Trigonal AlSiSbN4 from first principles

AlSiSbN4 was built from BSiPN4 (R3) by replacing P by Sb, then replacing B by Al.

The geometry is from HSE06 (VASP, 520 eV cutoff) under symmetry constraints. Single-point runs followed with RPA@r2SCAN (VASP). Values from r2SCAN (VASP) follow a separate relaxation.

Computing times, on virtual CPUs of a shared Intel Xeon server
Method | k-points | One run
HSE06 (VASP) | 3×3×3 | not given
r2SCAN (VASP) | 6×6×6 | not given
MS2 (GPAW) | 6×6×6 | 4 min on 4 CPUs
TM (VASP) | 6×6×6 | not given
DD-RSH-CAM (VASP) | 4×4×4 | not given
RPA@r2SCAN (VASP) | n/a | not given
HSE06+BSE (VASP) | 8×8×8 | not given
One run is the wall time to compute the 7-atom cell from scratch, at fixed geometry with those k-points, plus any analysis of its bands, orbitals and charges, which differs between methods. One run of DD-RSH-CAM (VASP) leaves out the run for its permittivity. Semilocal runs correct the energies, forces and stresses of HSE06 (VASP) for a coarse k-mesh, and a single run's time leaves them out. The time of a method with +BSE in its name includes its semilocal bands and screening, but not the run whose gap it borrows. The RPA's time for a cell covers about twenty starts of its program, on the primitive cell and several k-meshes, which count as one run.

A machine-learned potential finds that this structure, once disturbed, distorts and gains at least 86 meV per atom. Spin-orbit coupling is left out of the properties listed below, though the crystal holds Sb. The RPA's numerical error is about 5 meV per atom in a crystal with a clear gap and 15 in one without, or at times three times that, so it doesn't resolve smaller differences. The HSE06 k-mesh is coarse, which can put its gap about 0.05 eV off.

Trigonal, R3 (No. 146, hexagonal axes), with a = 5.229 Å, c = 14.714 Å
Al 3a (0, 0, 0.3721)
N 3a (0, 0, 0.8944), 9b (0.0075, 0.3155, 0.0495)
Si 3a (0, 0, 0.0056)
Sb 3a (0, 0, 0.7686)

Al has 3 N at 1.78 Å; Si has 4 N at 1.64 to 1.75 Å; Sb has 4 N at 1.85 to 1.99 Å.

Property | HSE06 | r2SCAN | RPA@r2SCAN
Band gap (eV) | 3.06 | 2.09 | n/a
Formation energy (eV/atom) | −0.305 | −0.395 | −0.255
Volume per atom (Å³) | 16.59 | 16.69 | n/a
Harmonic-mean electron mass (m_e) | 0.396 | 0.393 | n/a
Harmonic-mean hole mass (m_e) | 1.60 | 1.67 | n/a

In HSE06 the gap is indirect; the conduction edge is mainly N s and Sb s. The hybrid DD-RSH-CAM in the program VASP disagrees on the band gap, giving 3.95 eV. Excitons were added by the Bethe-Salpeter equation (HSE06+BSE, in VASP), on r2SCAN bands moved rigidly to the gap of HSE06. In tests, such excitons' binding energies lay 10 to 90% above those of published calculations. The ions are held still. In a polar crystal their screening weakens the real binding, at times severalfold if it is well under 1 eV. The equation's k-mesh and limited bands can put its refractive index 5% off, or 10% near the absorption edge. HSE06's gap is often 1 to 3 eV too narrow in a wide-gap crystal, and about 1 eV in a thin film, which puts the excitons too low by as much, and an index up to 15% too high. In HSE06+BSE, the lowest direct exciton's binding energy is 0.48 eV, the lowest bright exciton's energy is 2.84 eV and the mean refractive index at 589 nm is 2.11. The binding energy counts from the smallest direct gap, and that exciton is bright.

At 0 K, the machine-learned potential PET-MAD-S 1.6 finds it unstable, with imaginary vibration at the zone centre (down to 69i cm⁻¹).